Relaxed structures: Mn2RuSn

In Mn2RuSn, every Ru atom was replaced by Ir or Pt. Each began in the structure of Mn2RuSn, and the atoms and the lattice relaxed within its symmetry.

Mn2RuSn (F-43m), spin-polarized, relaxed in optPBE-vdW (VASP):
{"group": "F-43m", "cell": {"a": 6.292}, "sites": [["Mn", "4a", 0, 0, 0], ["Mn", "4c", 0.25, 0.25, 0.25], ["Ru", "4b", 0, 0, 0.5], ["Sn", "4d", 0.25, 0.25, 0.75]]}

Mn2RuSn (F-43m), spin-polarized, relaxed in SCAN (VASP):
{"group": "F-43m", "cell": {"a": 6.279}, "sites": [["Mn", "4a", 0, 0, 0], ["Mn", "4c", 0.25, 0.25, 0.25], ["Ru", "4b", 0, 0, 0.5], ["Sn", "4d", 0.25, 0.25, 0.75]]}

Mn2IrSn (F-43m), spin-polarized, not the ground state, unstable to distortion according to a learned potential, relaxed in PBEsol (our DFT code):
{"group": "F-43m", "cell": {"a": 6.17}, "sites": [["Ir", "4b", 0, 0, 0.5], ["Mn", "4a", 0, 0, 0], ["Mn", "4c", 0.25, 0.25, 0.25], ["Sn", "4d", 0.25, 0.25, 0.75]]}

Mn2IrSn (F-43m), spin-polarized, not the ground state, unstable to distortion according to a learned potential, relaxed in HSE06 (our DFT code):
{"group": "F-43m", "cell": {"a": 6.409}, "sites": [["Ir", "4b", 0, 0, 0.5], ["Mn", "4a", 0, 0, 0], ["Mn", "4d", 0.25, 0.25, 0.75], ["Sn", "4c", 0.25, 0.25, 0.25]]}

Mn2PtSn (F-43m), spin-polarized, not the ground state, unstable to distortion according to a learned potential, relaxed in PBEsol (our DFT code):
{"group": "F-43m", "cell": {"a": 6.151}, "sites": [["Mn", "4a", 0, 0, 0], ["Mn", "4d", 0.25, 0.25, 0.75], ["Pt", "4b", 0, 0, 0.5], ["Sn", "4c", 0.25, 0.25, 0.25]]}

Mn2PtSn (F-43m), spin-polarized, not the ground state, unstable to distortion according to a learned potential, relaxed in optPBE-vdW (VASP):
{"group": "F-43m", "cell": {"a": 6.368}, "sites": [["Mn", "4a", 0, 0, 0], ["Mn", "4d", 0.25, 0.25, 0.75], ["Pt", "4b", 0, 0, 0.5], ["Sn", "4c", 0.25, 0.25, 0.25]]}

Mn2PtSn (F-43m), spin-polarized, not the ground state, unstable to distortion according to a learned potential, relaxed in SCAN (VASP):
{"group": "F-43m", "cell": {"a": 6.367}, "sites": [["Mn", "4a", 0, 0, 0], ["Mn", "4c", 0.25, 0.25, 0.25], ["Pt", "4b", 0, 0, 0.5], ["Sn", "4d", 0.25, 0.25, 0.75]]}

Mn2PtSn (F-43m), spin-polarized, not the ground state, unstable to distortion according to a learned potential, relaxed in HSE06 (our DFT code):
{"group": "F-43m", "cell": {"a": 6.54}, "sites": [["Mn", "4a", 0, 0, 0], ["Mn", "4c", 0.25, 0.25, 0.25], ["Pt", "4b", 0, 0, 0.5], ["Sn", "4d", 0.25, 0.25, 0.75]]}
